Relaxed structures: LaRuMnSi2

The Mn and Ru atoms of LaRuMnSi2 were arranged in different patterns on the sites that they share. All patterns used one cell of 15 atoms with 6 of these sites, and the atoms and the lattice relaxed.

LaRuMnSi2 (I-4m2), spin-polarized, relaxed in r2SCAN:
{"group": "I-4m2", "cell": {"a": 4.097, "c": 10.574}, "sites": [["La", "2a", 0, 0, 0], ["Mn", "2c", 0, 0.5, 0.25], ["Ru", "2d", 0, 0.5, 0.75], ["Si", "4e", 0, 0, 0.3732]]}

LaRuMnSi2 (F222), spin-polarized, relaxed in PBEsol:
{"group": "F222", "cell": {"a": 5.756, "b": 10.164, "c": 17.399}, "sites": [["La", "4a", 0, 0, 0], ["La", "8g", 0, 0, 0.3334], ["Mn", "4c", 0.25, 0.25, 0.25], ["Mn", "8h", 0.25, 0.25, 0.0842], ["Ru", "4d", 0.25, 0.25, 0.75], ["Ru", "8h", 0.25, 0.25, 0.5823], ["Si", "8f", 0, 0.131, 0.5], ["Si", "16k", 0.0015, 0.1319, 0.1671]]}

LaRuMnSi2 (C2), spin-polarized, relaxed in PBEsol:
{"group": "C2", "cell": {"a": 5.811, "b": 17.277, "c": 5.836, "beta": 119.69}, "sites": [["La", "2a", 0, 0.0001, 0], ["La", "2a", 0, 0.3328, 0], ["La", "2a", 0, 0.667, 0], ["Mn", "2b", 0, 0.0777, 0.5], ["Mn", "2b", 0, 0.4181, 0.5], ["Mn", "2b", 0, 0.9201, 0.5], ["Ru", "2b", 0, 0.2522, 0.5], ["Ru", "2b", 0, 0.5798, 0.5], ["Ru", "2b", 0, 0.752, 0.5], ["Si", "4c", 0.129, 0.4984, 0.2543], ["Si", "4c", 0.1305, 0.8359, 0.2666], ["Si", "4c", 0.1364, 0.1657, 0.2764]]}
